Computed properties of In3BP3Sb (Amm2)

In3BP3Sb was modelled from Al3BP3Sb (Amm2; itself made from AlP by substitution) by replacing Al by In.

Method
r2SCAN: meta-GGA DFT (our DFT code), gave the structure
G0W0@PBE: many-body GW (VASP), at the r2SCAN geometry

Computing times, on virtual CPUs of a shared AMD EPYC server
Method | k-points | One run
r2SCAN (our DFT code) | 7×4×4 | 53 s on 1 CPU
rSCAN (VASP) | 7×4×4 | not given
TASK (VASP) | 7×4×4 | not given
HSE06 (our DFT code) | 4×3×3 | 58 s on 1 CPU
HSEsol+SOC (our DFT code) | 4×3×3 | 3.8 min on 2 CPUs
G0W0@PBE (VASP) | 4×2×2 | not given
evGW0@PBEsol (VASP) | 4×2×2 | not given
One run is the wall time to compute the 8-atom cell from scratch, at fixed geometry with those k-points, plus any analysis of its bands, orbitals and charges, which differs between methods.

The G0W0@PBE gap is rough, as its basis and k-mesh aren't fully converged. Spin-orbit coupling is left out of the properties listed below, though the crystal holds Sb. The formation energy's elemental references include orthorhombic P. For the thermal conductivity, force constants were fitted to randomly displaced supercells, with k-meshes of their own, for the phonons' Boltzmann equation with three-phonon, four-phonon and isotope scattering. The crystal is perfect, ordered and at its 0 K volume, and conduction and scattering by electrons are left out. With r2SCAN or PBEsol, half of about 90 measured crystals came within a fifth and nine in ten within a factor of 2, not counting the softest and most anharmonic, for which no value is given. A random alloy can conduct several times less than an ordered one, and tens of times less if its masses differ widely. A learned potential lacks long-range dipole forces, and is typically 10 to 25% from DFT.

Structure
The crystal is orthorhombic (Amm2). Its primitive cell in extended XYZ format, in Å:
8
Lattice="4.0607 0 0 0 4.0277 5.8114 0 -4.0277 5.8114" pbc="T T T"
B 0 0 5.639
In 0 0 11.588
In 2.03 -1.903 2.999
In 2.03 1.903 2.999
P 2.03 0 1.403
P 0 -1.706 4.54
P 0 1.706 4.54
Sb 2.03 0 6.971

Properties
Property | Method and value
Band gap (eV) | r2SCAN gives 0.56, G0W0@PBE gives 0.72
Formation energy (eV/atom) | r2SCAN gives −0.130
Volume per atom (Å³) | r2SCAN gives 23.76
Mean lattice thermal conductivity at 300 K (W/(m K)) | r2SCAN gives 19.5

In r2SCAN the gap is direct; the valence edge is mainly P p and Sb p; the conduction edge is mainly P s, In s and B s. The self-consistent evGW0@PBEsol in the program VASP gives a band gap of 0.76 eV. WC in the program GPAW disagrees on the band gap, giving 0.21 eV. PBEsol in our DFT code disagrees on the band gap, giving 0.30 eV.

Stability
At 0 K, r2SCAN finds no imaginary vibration at the zone centre.